Relaxed structures: Sc2GaAl3N6

In Sc2GaAl3N6, one N atom in 24 (site 5 of 6) was replaced by S or As. All runs used one cell of 48 atoms, in which the atoms and the lattice relaxed.

Sc2GaAl3N6 (P3m1), relaxed in PBEsol:
{"group": "P3m1", "cell": {"a": 2.997, "c": 14.563}, "sites": [["Al", "1b", "1/3", "2/3", 0.1654], ["Al", "1b", "1/3", "2/3", 0.6688], ["Al", "1c", "2/3", "1/3", 0.8283], ["Ga", "1a", 0, 0, 0.5055], ["N", "1a", 0, 0, 0.2435], ["N", "1a", 0, 0, 0.7487], ["N", "1b", "1/3", "2/3", 0.424], ["N", "1b", "1/3", "2/3", 0.906], ["N", "1c", "2/3", "1/3", 0.0879], ["N", "1c", "2/3", "1/3", 0.591], ["Sc", "1a", 0, 0, 0.9968], ["Sc", "1c", "2/3", "1/3", 0.3342]]}

S substituting for N (site 5 of 6) in Sc2GaAl3N6 (P3m1), 1 in 24, relaxed in PBEsol:
{"group": "P3m1", "cell": {"a": 6.039, "c": 14.726}, "sites": [["Al", "1b", "1/3", "2/3", 0.1696], ["Al", "1c", "2/3", "1/3", 0.3313], ["Al", "1c", "2/3", "1/3", 0.8336], ["Al", "3d", 0.1661, 0.3323, 0.8335], ["Al", "3d", 0.1791, 0.3581, 0.3397], ["Al", "3d", 0.3564, 0.1782, 0.1629], ["Ga", "1a", 0, 0, 0.4963], ["Ga", "3d", 0.5033, 0.0066, 0.5009], ["N", "1a", 0, 0, 0.7568], ["N", "1b", "1/3", "2/3", 0.4115], ["N", "1b", "1/3", "2/3", 0.9093], ["N", "1c", "2/3", "1/3", 0.0911], ["N", "1c", "2/3", "1/3", 0.5785], ["N", "3d", 0.0001, 0.5001, 0.7565], ["N", "3d", 0.1667, 0.3335, 0.5757], ["N", "3d", 0.1675, 0.335, 0.0926], ["N", "3d", 0.3331, 0.1665, 0.91], ["N", "3d", 0.3361, 0.1681, 0.4111], ["N", "3d", 0.5001, 0.0002, 0.2515], ["S", "1a", 0, 0, 0.2521], ["Sc", "1a", 0, 0, 0.0014], ["Sc", "1b", "1/3", "2/3", 0.6676], ["Sc", "3d", 0.0034, 0.5017, 0.9977], ["Sc", "3d", 0.3325, 0.1662, 0.6683]]}

As substituting for N (site 5 of 6) in Sc2GaAl3N6 (P3m1), 1 in 24, relaxed in PBEsol:
48
Lattice="3.0437 -5.2715 -0.0003 -6.0875 -0.0001 -0.0001 -0.0003 -0.001 -14.7176" pbc="T T T"
Sc -4.551 -2.623 -14.684
Sc -1.546 -2.623 -14.684
Sc -3.049 -0.021 -14.684
N -1.528 -4.392 -13.389
N 1.518 -4.392 -13.389
N -3.048 -1.756 -13.374
N -0.005 -1.754 -13.389
Al -3.048 -3.519 -12.26
Al -0.005 -3.513 -12.261
Al -4.576 -0.874 -12.26
Al -1.521 -0.874 -12.26
N 3.039 -5.27 -11.132
N -1.529 -2.633 -11.123
N 1.519 -2.633 -11.123
N -3.048 -0.001 -11.123
Sc -1.53 -4.394 -9.821
Sc 1.521 -4.393 -9.821
Sc -3.048 -1.756 -9.806
Sc -0.005 -1.752 -9.821
N -0.005 -3.513 -8.582
N -3.048 -3.51 -8.498
N -4.568 -0.88 -8.497
N -1.529 -0.878 -8.497
Ga -0.005 -5.224 -7.364
Ga -1.486 -2.659 -7.363
Ga 1.474 -2.659 -7.365
Ga 3.039 -5.27 -7.269
N -1.482 -4.371 -6.116
N 1.478 -4.362 -6.116
N -0.01 -1.804 -6.115
N -3.047 -1.754 -6.045
Al -3.055 -3.363 -4.971
Al -1.65 -0.957 -4.97
Al -4.438 -0.944 -4.97
Al -0.004 -3.513 -4.888
N -0.004 -5.266 -3.689
As 3.039 -5.268 -3.702
N -1.525 -2.635 -3.688
N 1.515 -2.633 -3.689
Al -3.048 -1.755 -2.477
Al -1.403 -4.318 -2.426
Al 1.393 -4.32 -2.426
Al -0.004 -1.898 -2.426
N -3.048 -3.474 -1.282
N -0.004 -3.512 -1.333
N -4.538 -0.895 -1.282
N -1.559 -0.895 -1.281
Sc 3.039 -5.269 -0.04
